Relaxed structures: K5H3F2

Films of K5H3F2 were cut with (010), (100) or (110) faces. Each has the bulk's composition, and bare surfaces. Indices refer to the conventional cell of the ordered crystal (C2/m). On the cubic axes of the simpler crystal in which H and F aren't told apart, (010) is of the type {110}, (100) is of the type {211} and (110) is of the type {321}. The in-plane lattice was held at the bulk's, and all atoms relaxed.

K5H3F2 (C2/m), relaxed in PBEsol (Quantum ESPRESSO):
{"group": "C2/m", "cell": {"a": 12.742, "b": 3.845, "c": 9.432, "beta": 119.51}, "sites": [["F", "4i", 0.0996, 0.5, 0.9024], ["H", "2c", 0, 0, 0.5], ["H", "4i", 0.2011, 0, 0.2959], ["K", "2a", 0, 0, 0], ["K", "4i", 0.0971, 0.5, 0.3937], ["K", "4i", 0.1984, 0, 0.8097]]}

K5H3F2 (C2/m), relaxed in PBEsol+D3 (SIESTA):
{"group": "C2/m", "cell": {"a": 12.717, "b": 3.838, "c": 9.415, "beta": 119.51}, "sites": [["F", "4i", 0.0996, 0.5, 0.9023], ["H", "2c", 0, 0, 0.5], ["H", "4i", 0.2012, 0, 0.2962], ["K", "2a", 0, 0, 0], ["K", "4i", 0.0972, 0.5, 0.3939], ["K", "4i", 0.1986, 0, 0.8094]]}

The (010) surface of K5H3F2 (C2/m), 7.7 Å film, relaxed in r2SCAN (VASP):
40
Lattice="11.6417 0.003 0 -2.6078 9.1469 0 0 0 18.7832" pbc="T T F"
H 5.821 0.002 6.455
K 3.103 1.028 6.528
K 9.883 2.696 6.537
H 7.177 3.785 6.495
K 4.517 4.575 6.549
H 1.856 5.365 6.495
K -0.849 6.454 6.537
K 5.931 8.122 6.528
F 0.642 1.767 6.789
F 8.392 7.383 6.789
H 9.061 0.897 8.328
K 6.442 1.861 8.293
F 3.877 2.763 8.285
F 5.157 6.387 8.285
K 2.592 7.289 8.293
H -0.027 8.253 8.328
H -1.304 4.573 8.401
K 0 0 8.522
K 1.291 3.581 8.454
K 7.743 5.569 8.454
K 3.226 0.994 10.329
K 4.517 4.575 10.261
K 5.808 8.156 10.329
H 5.821 0.002 10.382
F 0.64 1.812 10.499
K 9.717 2.717 10.49
H 7.097 3.681 10.455
H 1.937 5.469 10.455
K -0.683 6.433 10.49
F 8.394 7.338 10.499
F 3.875 2.808 11.994
F 5.159 6.342 11.994
K 0 0 12.234
K 6.276 1.882 12.246
K 2.758 7.268 12.246
H 8.981 0.793 12.289
K 1.414 3.547 12.255
H -1.304 4.573 12.328
K 7.62 5.603 12.255
H 0.053 8.357 12.289

The (010) surface of K5H3F2 (C2/m), 7.7 Å film, relaxed in PBEsol (Quantum ESPRESSO):
40
Lattice="11.5301 0.002 0 -2.5836 9.0714 0 0 0 18.7832" pbc="T T F"
H 5.765 0.001 6.502
H 7.102 3.731 6.536
H 1.845 5.343 6.536
K 3.079 1.011 6.559
K 9.776 2.672 6.561
K 4.473 4.537 6.576
K -0.829 6.401 6.561
K 5.867 8.062 6.559
F 0.636 1.762 6.796
F 8.311 7.311 6.796
H 8.977 0.889 8.331
K 6.38 1.841 8.307
F 3.838 2.739 8.288
F 5.109 6.334 8.288
K 2.566 7.233 8.307
H -0.031 8.184 8.331
K 1.277 3.563 8.445
H -1.292 4.536 8.391
K 7.669 5.51 8.445
K 0 0 8.506
K 3.196 0.974 10.339
K 4.473 4.537 10.277
K 5.75 8.1 10.339
H 5.765 0.001 10.392
F 0.635 1.797 10.495
K 9.623 2.698 10.476
H 7.026 3.65 10.452
H 1.92 5.424 10.452
K -0.677 6.375 10.476
F 8.311 7.276 10.495
F 3.838 2.775 11.988
F 5.109 6.299 11.988
K 0 0 12.208
H 8.902 0.808 12.247
K 6.227 1.867 12.222
K 1.394 3.526 12.224
K 7.553 5.548 12.224
K 2.719 7.207 12.222
H 0.045 8.266 12.247
H -1.292 4.536 12.282

The (010) surface of K5H3F2 (C2/m), 7.7 Å film, relaxed in PBEsol+D3 (SIESTA):
40
Lattice="11.5056 0.0015 0 -2.5785 9.0548 0 0 0 18.7832" pbc="T T F"
H 5.753 0.001 6.469
K 3.069 1.003 6.547
H 7.094 3.734 6.508
H 1.833 5.322 6.508
K 5.858 8.053 6.547
K 9.758 2.673 6.564
K 4.464 4.528 6.557
K -0.831 6.384 6.564
F 0.634 1.756 6.8
F 8.294 7.3 6.8
H 8.957 0.891 8.329
K 6.37 1.838 8.291
F 3.831 2.733 8.279
F 5.096 6.324 8.279
K 2.557 7.219 8.291
H -0.03 8.166 8.329
H -1.289 4.527 8.402
K 0 0 8.517
K 1.275 3.561 8.452
K 7.652 5.495 8.452
K 3.188 0.967 10.331
K 4.464 4.528 10.266
K 5.739 8.089 10.331
H 5.753 0.001 10.381
F 0.632 1.796 10.504
K 9.599 2.692 10.492
H 7.012 3.639 10.455
H 1.915 5.417 10.455
K -0.672 6.364 10.492
F 8.295 7.261 10.504
F 3.83 2.772 11.983
F 5.097 6.285 11.983
K 0 0 12.226
K 6.211 1.857 12.22
K 1.395 3.525 12.236
K 7.532 5.532 12.236
K 2.716 7.199 12.22
H 8.875 0.795 12.276
H -1.289 4.527 12.315
H 0.052 8.261 12.276

The (100) surface of K5H3F2 (C2/m), 11.1 Å film, relaxed in r2SCAN (VASP):
20
Lattice="9.5114 0 0 0 3.8825 0 0 0 23.0292" pbc="T T F"
K 1.911 1.941 6.198
H 4.437 1.941 6.49
K 6.027 0 7.457
F 1.781 0 7.748
H 7.771 1.941 8.446
K 3.264 1.941 9.007
K 9.464 0 9.626
F 4.774 0 9.922
K 6.32 1.941 10.873
H 1.546 1.941 11.017
H 7.942 0 12.012
K 3.168 0 12.156
F 4.713 1.941 13.107
K 0.023 1.941 13.403
K 6.223 0 14.023
H 1.717 0 14.584
F 7.707 1.941 15.281
K 3.46 1.941 15.572
H 5.05 0 16.539
K 7.577 0 16.832

The (100) surface of K5H3F2 (C2/m), 11.1 Å film, relaxed in PBEsol (Quantum ESPRESSO):
20
Lattice="9.4321 0 0 0 3.8454 0 0 0 23.0292" pbc="T T F"
K 1.969 1.923 6.187
H 4.442 1.923 6.537
K 6.009 0 7.49
F 1.766 0 7.714
H 7.693 1.923 8.506
K 3.241 1.923 9.017
K 9.391 0 9.622
F 4.733 0 9.929
K 6.28 1.923 10.881
H 1.526 1.923 11.002
H 7.882 0 12.027
K 3.128 0 12.149
F 4.675 1.923 13.1
K 0.017 1.923 13.408
K 6.168 0 14.012
H 1.715 0 14.524
F 7.642 1.923 15.315
K 3.4 1.923 15.539
H 4.967 0 16.492
K 7.439 0 16.843

The (100) surface of K5H3F2 (C2/m), 11.1 Å film, relaxed in PBEsol+D3 (SIESTA):
20
Lattice="9.4148 0 0 0 3.8384 0 0 0 23.0292" pbc="T T F"
K 1.933 1.919 6.215
H 4.414 1.919 6.531
K 5.991 0 7.489
F 1.747 0 7.746
H 7.678 1.919 8.49
K 3.236 1.919 9.039
K 9.35 0 9.633
F 4.733 0 9.942
K 6.281 1.919 10.888
H 1.512 1.919 11.009
H 7.88 0 12.021
K 3.11 0 12.141
F 4.658 1.919 13.087
K 0.042 1.919 13.396
K 6.155 0 13.99
H 1.713 0 14.54
F 7.645 1.919 15.283
K 3.4 1.919 15.54
H 4.977 0 16.498
K 7.458 0 16.814

The (110) surface of K5H3F2 (C2/m), 14.6 Å film, relaxed in r2SCAN (VASP):
40
Lattice="6.7157 -0.0043 0 -2.2333 8.3932 0 0 0 26.8636" pbc="T T F"
K 3.39 4.91 6.435
F 1.044 0.886 6.816
H 4.379 2.876 7.342
K 0.015 7.277 7.359
H 1.198 4.951 7.796
K 5.597 0.711 7.986
H 4.412 6.488 8.412
K 2.103 2.295 8.59
K -1.042 4.093 9.337
F 1.142 8.369 9.434
K 2.277 6.031 10.104
F -0.031 1.767 10.188
H 3.328 3.571 10.859
K -1.052 7.895 10.864
K 4.454 1.207 11.597
H -0.009 5.405 11.551
K 1.048 2.905 12.333
H 3.408 7.226 12.321
F 2.247 0.611 13.055
K 4.487 4.731 13.081
F 5.577 2.378 13.808
K 1.103 6.652 13.782
K 0.06 0.089 14.531
H 2.183 4.156 14.543
K 3.37 1.783 15.266
H -1.116 5.981 15.313
K -0.073 3.492 16
H 2.263 7.811 16.005
F 1.139 1.227 16.676
K 3.314 5.352 16.76
F 4.448 3.013 17.429
K -0.083 7.294 17.527
K 5.721 0.695 18.274
H 1.179 4.895 18.452
K 2.227 2.278 18.878
H 4.392 6.432 19.067
H 3.444 0.113 19.522
K 5.576 4.106 19.505
F 0.064 2.107 20.048
K 2.201 6.472 20.428

The (110) surface of K5H3F2 (C2/m), 14.6 Å film, relaxed in PBEsol (Quantum ESPRESSO):
40
Lattice="6.6549 0 0 -2.2076 8.3178 0 0 0 26.8636" pbc="T T F"
K 3.354 4.872 6.505
F 1.053 0.876 6.856
H 4.351 2.876 7.411
K 0.005 7.194 7.404
H 1.194 4.904 7.854
K 5.557 0.722 8.001
H 4.367 6.438 8.443
K 2.097 2.277 8.617
K -1.034 4.069 9.382
F 1.133 8.289 9.456
K 2.26 5.977 10.129
F -0.026 1.754 10.206
H 3.307 3.548 10.882
K -1.044 7.816 10.891
K 4.416 1.198 11.607
H -0.006 5.361 11.57
K 1.049 2.893 12.338
H 3.377 7.16 12.329
F 2.222 0.605 13.059
K 4.448 4.698 13.085
F 5.533 2.363 13.805
K 1.099 6.588 13.779
K 0.051 0.075 14.525
H 2.171 4.125 14.534
K 3.339 1.77 15.257
H -1.101 5.925 15.294
K -0.063 3.47 15.973
H 2.241 7.738 15.981
F 1.126 1.214 16.657
K 3.287 5.308 16.734
F 4.414 2.997 17.408
K -0.074 7.217 17.482
K 5.658 0.691 18.247
H 1.18 4.847 18.421
K 2.198 2.246 18.862
H 4.354 6.382 19.01
H 3.404 0.092 19.453
K 5.543 4.092 19.459
F 0.047 2.092 20.007
K 2.194 6.414 20.359

The (110) surface of K5H3F2 (C2/m), 14.6 Å film, relaxed in PBEsol+D3 (SIESTA):
40
Lattice="6.6416 0.0009 0 -2.2022 8.3015 0 0 0 26.8636" pbc="T T F"
K 3.33 4.827 6.522
F 1.063 0.888 6.882
H 4.346 2.857 7.427
K 0.004 7.181 7.428
H 1.18 4.884 7.871
K 5.55 0.72 8.011
H 4.348 6.414 8.444
K 2.094 2.274 8.652
K -1.026 4.057 9.395
F 1.131 8.27 9.48
K 2.261 5.966 10.149
F -0.028 1.746 10.225
H 3.302 3.546 10.894
K -1.047 7.796 10.905
K 4.406 1.198 11.615
H -0.007 5.35 11.577
K 1.053 2.891 12.347
H 3.371 7.144 12.337
F 2.216 0.603 13.062
K 4.44 4.689 13.088
F 5.524 2.36 13.801
K 1.098 6.576 13.776
K 0.045 0.071 14.517
H 2.167 4.121 14.526
K 3.334 1.765 15.249
H -1.097 5.914 15.286
K -0.057 3.468 15.958
H 2.236 7.719 15.97
F 1.126 1.216 16.638
K 3.277 5.299 16.715
F 4.406 2.994 17.384
K -0.078 7.207 17.468
K 5.646 0.689 18.212
H 1.19 4.85 18.42
K 2.19 2.243 18.852
H 4.357 6.381 18.993
H 3.394 0.106 19.437
K 5.534 4.084 19.435
F 0.035 2.074 19.981
K 2.207 6.438 20.341
